Relaxed structures: PtAg

The amount of Li in PtAg was varied, by putting it in place of one Ag atom in cells of 32, 16 and 8 atoms. In each cell the atoms and the lattice relaxed.

PtAg (R-3m), relaxed in LDA (GPAW):
{"group": "R-3m", "cell": {"a": 2.75, "c": 13.899}, "sites": [["Ag", "3a", 0, 0, 0], ["Pt", "3b", 0, 0, 0.5]]}

Li substituting for Ag in PtAg (R-3m), 6.25% Li, relaxed in r2SCAN (VASP):
{"group": "R-3m", "cell": {"a": 11.166, "c": 14.157}, "sites": [["Ag", "9e", 0, 0.5, 0], ["Ag", "18f", 0, 0.2473, 0], ["Ag", "18h", 0.0835, 0.167, 0.6671], ["Li", "3a", 0, 0, 0], ["Pt", "3b", 0, 0, 0.5], ["Pt", "9d", 0, 0.5, 0.5], ["Pt", "18g", 0, 0.2504, 0.5], ["Pt", "18h", 0.0823, 0.1646, 0.1645]]}

Li substituting for Ag in PtAg (R-3m), 6.25% Li, relaxed in PBEsol (VASP):
{"group": "R-3m", "cell": {"a": 11.081, "c": 13.962}, "sites": [["Ag", "9e", 0, 0.5, 0], ["Ag", "18f", 0, 0.2473, 0], ["Ag", "18h", 0.0835, 0.1671, 0.6669], ["Li", "3a", 0, 0, 0], ["Pt", "3b", 0, 0, 0.5], ["Pt", "9d", 0, 0.5, 0.5], ["Pt", "18g", 0, 0.2504, 0.5], ["Pt", "18h", 0.0824, 0.1647, 0.165]]}

Li substituting for Ag in PtAg (R-3m), 12.5% Li, relaxed in r2SCAN (VASP):
{"group": "R-3m", "cell": {"a": 5.574, "c": 28.168}, "sites": [["Ag", "3b", 0, 0, 0.5], ["Ag", "9d", 0, 0.5, 0.5], ["Ag", "9e", 0, 0.5, 0], ["Li", "3a", 0, 0, 0], ["Pt", "6c", 0, 0, 0.2505], ["Pt", "18h", 0.0028, 0.5014, 0.7488]]}

Li substituting for Ag in PtAg (R-3m), 12.5% Li, relaxed in PBEsol (VASP):
{"group": "R-3m", "cell": {"a": 5.528, "c": 27.856}, "sites": [["Ag", "3b", 0, 0, 0.5], ["Ag", "9d", 0, 0.5, 0.5], ["Ag", "9e", 0, 0.5, 0], ["Li", "3a", 0, 0, 0], ["Pt", "6c", 0, 0, 0.2505], ["Pt", "18h", 0.0025, 0.5012, 0.749]]}

Li substituting for Ag in PtAg (R-3m), 25% Li, relaxed in r2SCAN (VASP):
{"group": "R-3m", "cell": {"a": 5.556, "c": 13.96}, "sites": [["Ag", "9e", 0, 0.5, 0], ["Li", "3a", 0, 0, 0], ["Pt", "3b", 0, 0, 0.5], ["Pt", "9d", 0, 0.5, 0.5]]}

Li substituting for Ag in PtAg (R-3m), 25% Li, relaxed in PBEsol (VASP):
{"group": "R-3m", "cell": {"a": 5.509, "c": 13.823}, "sites": [["Ag", "9e", 0, 0.5, 0], ["Li", "3a", 0, 0, 0], ["Pt", "3b", 0, 0, 0.5], ["Pt", "9d", 0, 0.5, 0.5]]}

Li substituting for Ag in PtAg (R-3m), 25% Li, relaxed in LDA (GPAW):
{"group": "R-3m", "cell": {"a": 5.46, "c": 13.702}, "sites": [["Ag", "9e", 0, 0.5, 0], ["Li", "3a", 0, 0, 0], ["Pt", "3b", 0, 0, 0.5], ["Pt", "9d", 0, 0.5, 0.5]]}
